Sr4Ca4Sn3Ge (Pm)

Sr4Ca4Sn3Ge was modelled from SrCaSn (Pnma) by replacing 25% of the Sn by Ge in an ordered pattern.

PBEsol: plane-wave DFT (GPAW), gave the structure
HSE06: hybrid DFT (VASP), at the PBEsol geometry
PET-OMat-S: machine-learned potential, relaxed for itself
revTPSS: meta-GGA DFT (VASP), at the PBEsol geometry

Computing times, on virtual CPUs of a shared server
Method | k-points | One run
PBEsol (GPAW) | 3×5×3 | 5.1 min on 4 CPUs
revTPSS (VASP) | 3×5×3 | not given
HSE06 (VASP) | 2×3×2 | not given
PET-OMat-S | n/a | under 1 s on 1 CPU
One run is the wall time to compute the 12-atom cell from scratch, at fixed geometry with those k-points, plus any analysis of its bands, orbitals and charges, which differs between methods.

In revTPSS, the valence edge lies off the points of symmetry and was only roughly located, which at times puts the hole mass 10% or more off.

The crystal is monoclinic (Pm). Its primitive cell in extended XYZ format, in Å:
12
Lattice="8.2467 0 0.0479 0 5.0815 0 0.055 0 9.3985" pbc="T T T"
Ca 6.951 3.811 0.81
Ca 1.274 1.27 8.727
Ca 3.014 3.811 4.04
Ca 5.446 1.27 5.317
Sr 8.076 3.811 6.422
Sr 0.185 1.27 2.992
Sr 4.004 3.811 7.679
Sr 4.279 1.27 1.755
Ge 6.082 3.811 3.76
Sn 2.233 1.27 5.709
Sn 1.93 3.811 1.055
Sn 6.337 1.27 8.413

At 0 K, PET-OMat-S finds no imaginary vibration in a supercell of 48 atoms. Its PBEsol energy of mixing from SrCaSn and SrCaGe in the Pnma structure is +5 meV/atom.

Band gap (eV): PBEsol gives 0.29, HSE06 gives 0.65, revTPSS gives 0.30
Formation energy (eV/atom): PBEsol gives −0.687, PET-OMat-S gives −0.658
Volume per atom (Å³): PBEsol gives 32.82, PET-OMat-S gives 34.27
Bulk modulus (GPa): PET-OMat-S gives 28
Harmonic-mean electron mass (m_e): revTPSS gives 0.217
Harmonic-mean hole mass (m_e): revTPSS gives 0.35

The PBEsol gap is so narrow that the bands may be crossed or inverted.